Relaxed structures: TiH2

Films of TiH2 with (111) faces were cut to different thicknesses. Each has the bulk's composition, and bare surfaces. The in-plane lattice was held at the bulk's, and all atoms relaxed.

The (111) surface of TiH2 (Fm-3m), 15.3 Å film, relaxed in PBE:
18
Lattice="3.1273 0 0 -1.5637 2.7083 0 0 0 27.0438" pbc="T T F"
H 0 0 6.259
Ti 0 1.806 7.097
H 1.564 0.903 7.703
H 0 1.806 8.99
Ti 1.564 0.903 9.678
H 0 0 10.315
H 1.564 0.903 11.595
Ti 0 0 12.244
H 0 1.806 12.883
H 0 0 14.16
Ti 0 1.806 14.8
H 1.564 0.903 15.449
H 0 1.806 16.729
Ti 1.564 0.903 17.366
H 0 0 18.054
H 1.564 0.903 19.341
Ti 0 0 19.947
H 0 1.806 20.785
